Relaxed structures: Ge2Si5C

One point defect at a time was put into Ge2Si5C: Ge-on-C antisite; Ge-on-Si antisite (next to 1 C); Li interstitial. The perfect cell has 32 atoms. Its lattice was held, and the atoms relaxed.

Ge2Si5C (I-4), relaxed in PBE (GPAW):
{"group": "I-4", "cell": {"a": 5.274, "c": 10.394}, "sites": [["C", "2a", 0, 0, 0], ["Ge", "2b", 0, 0, 0.5], ["Ge", "2d", 0, 0.5, 0.75], ["Si", "2c", 0, 0.5, 0.25], ["Si", "8g", 0.2054, 0.7866, 0.1135]]}

A neutral Ge-on-C antisite in Ge2Si5C (I-4), 32-atom cell, relaxed in r2SCAN (VASP):
{"group": "I-4", "cell": {"a": 7.387, "c": 20.64}, "sites": [["C", "2b", 0, 0, 0.5], ["C", "2c", 0, 0.5, 0.25], ["C", "2d", 0, 0.5, 0.75], ["Ge", "2a", 0, 0, 0], ["Ge", "4e", 0, 0, 0.2424], ["Ge", "4f", 0, 0.5, 0.5002], ["Ge", "8g", 0.2396, 0.2419, 0.3717], ["Si", "8g", 0.0029, 0.2936, 0.1915], ["Si", "8g", 0.0031, 0.2793, 0.6984], ["Si", "8g", 0.0034, 0.7546, 0.9323], ["Si", "8g", 0.0035, 0.7903, 0.4442], ["Si", "8g", 0.2399, 0.7581, 0.3715]]}

A neutral Ge-on-C antisite in Ge2Si5C (I-4), 32-atom cell, relaxed in PBE (GPAW):
{"group": "I-4", "cell": {"a": 7.459, "c": 20.787}, "sites": [["C", "2b", 0, 0, 0.5], ["C", "2c", 0, 0.5, 0.25], ["C", "2d", 0, 0.5, 0.75], ["Ge", "2a", 0, 0, 0], ["Ge", "4e", 0, 0, 0.2416], ["Ge", "4f", 0, 0.5, 0.5002], ["Ge", "8g", 0.2394, 0.2417, 0.3715], ["Si", "8g", 0.0035, 0.2796, 0.6989], ["Si", "8g", 0.0038, 0.2953, 0.1914], ["Si", "8g", 0.0041, 0.7913, 0.4443], ["Si", "8g", 0.0049, 0.7545, 0.9318], ["Si", "8g", 0.2388, 0.759, 0.3712]]}

A neutral Ge-on-Si antisite (next to 1 C) in Ge2Si5C (I-4), 32-atom cell, relaxed in r2SCAN (VASP):
32
Lattice="5.2235 5.2235 0 -5.2235 5.2235 0 0 5.2235 10.32" pbc="T T T"
C 0.006 5.219 0
C 5.217 5.231 0.008
Ge 2.617 7.832 0.015
Si 1.119 4.138 1.176
Si -1.117 6.307 1.157
Si 4.107 6.307 1.187
Si 1.112 9.368 1.173
Ge -0.003 2.617 2.587
Si -2.61 5.234 2.567
Si 2.607 5.226 2.586
Ge -0.01 7.833 2.566
Si -1.538 3.741 3.979
Si -3.691 6.722 3.981
Si 1.516 6.728 3.979
Si -1.533 8.947 3.981
C 2.574 7.871 5.123
Ge 0.02 10.425 5.129
Ge -0.002 5.226 5.158
C -2.611 7.834 5.159
Si -1.496 6.752 6.332
Si -3.727 8.917 6.328
Si 1.491 8.922 6.323
Ge -1.475 11.958 6.358
Si 0.003 7.833 7.735
Ge 2.614 10.443 7.734
Ge -2.63 10.411 7.774
Si 0.035 13.076 7.773
Si 1.076 6.341 9.153
Si -1.074 9.317 9.158
Si 4.14 9.338 9.153
Si 1.098 11.556 9.158
Ge 2.611 7.836 10.313

A neutral Ge-on-Si antisite (next to 1 C) in Ge2Si5C (I-4), 32-atom cell, relaxed in PBE (GPAW):
32
Lattice="5.274 5.274 0 -5.274 5.274 0 0 5.274 10.3935" pbc="T T T"
C 0.007 5.269 0
C 5.266 5.283 0.009
Ge 2.642 7.908 0.017
Si 1.128 4.188 1.184
Si -1.126 6.358 1.162
Si 4.149 6.358 1.197
Si 1.121 9.469 1.18
Ge -0.003 2.643 2.606
Si -2.635 5.285 2.583
Si 2.632 5.277 2.605
Ge -0.012 7.909 2.583
Si -1.564 3.776 4.007
Si -3.715 6.79 4.009
Si 1.538 6.795 4.007
Si -1.558 9.031 4.008
Ge -0.003 5.276 5.194
C -2.636 7.91 5.196
C 2.597 7.948 5.157
Ge 0.023 10.523 5.162
Si -1.512 6.828 6.377
Si -3.762 8.994 6.372
Si 1.506 8.999 6.366
Ge -1.491 12.081 6.403
Si 0.004 7.908 7.789
Ge -2.657 10.508 7.833
Ge 2.639 10.543 7.788
Si 0.041 13.205 7.834
Si 1.076 6.4 9.219
Si -1.074 9.407 9.225
Si 4.19 9.431 9.22
Si 1.102 11.665 9.225
Ge 2.636 7.912 10.386

A neutral Li interstitial in Ge2Si5C (I-4), 32-atom cell, relaxed in r2SCAN (VASP):
33
Lattice="5.2235 5.2235 0 -5.2235 5.2235 0 0 5.2235 10.32" pbc="T T T"
Ge 2.612 7.835 0.01
C 0 10.447 0.026
Ge -2.612 7.835 0.133
Si 1.091 4.168 1.193
Si -1.091 6.279 1.193
Si 4.103 6.307 1.187
Si 1.121 9.363 1.187
Ge -0.006 2.618 2.586
Si -2.605 5.22 2.585
Si 2.605 5.227 2.585
Ge 0.006 7.829 2.586
Si -1.535 3.726 3.991
Si -3.669 6.742 3.968
Si 1.535 6.721 3.991
Si -1.555 8.929 3.968
Ge 0 5.224 5.147
Ge 0 10.447 5.057
C -2.612 7.835 5.17
C 2.612 7.835 5.159
Si 1.446 8.958 6.249
Si -1.446 11.937 6.249
Si -1.487 6.747 6.317
Si -3.736 8.923 6.317
Si -0.016 7.842 7.739
Ge -2.602 10.431 7.736
Ge 2.602 10.463 7.736
Si 0.016 13.052 7.739
Li 2.612 7.835 8.017
Si 1.059 6.322 9.181
Si -1.079 9.331 9.162
Si 4.164 9.349 9.181
Si 1.079 11.563 9.162
C 0 10.447 10.317

A neutral Li interstitial in Ge2Si5C (I-4), 32-atom cell, relaxed in PBE (GPAW):
33
Lattice="5.274 5.274 0 -5.274 5.274 0 0 5.274 10.3935" pbc="T T T"
Ge 2.637 7.911 0.009
C 0 10.548 0.027
Ge -2.637 7.911 0.153
Si 1.095 4.223 1.203
Si -1.095 6.325 1.203
Si 4.144 6.358 1.194
Si 1.13 9.464 1.194
Ge -0.007 2.644 2.604
Si -2.63 5.269 2.603
Si 2.63 5.279 2.603
Ge 0.007 7.904 2.604
Si -1.561 3.76 4.02
Si -3.691 6.812 3.993
Si 1.561 6.788 4.02
Si -1.583 9.01 3.993
Ge 0 10.548 5.081
Ge 0 5.274 5.179
C -2.637 7.911 5.208
C 2.637 7.911 5.195
Si 1.463 9.034 6.29
Si -1.463 12.062 6.29
Si -1.501 6.822 6.36
Si -3.773 9 6.36
Si -0.013 7.917 7.794
Ge -2.628 10.529 7.79
Ge 2.628 10.567 7.79
Si 0.013 13.179 7.794
Li 2.637 7.911 8.092
Si 1.062 6.382 9.249
Si -1.079 9.421 9.225
Si 4.212 9.44 9.249
Si 1.079 11.675 9.225
C 0 10.548 10.387
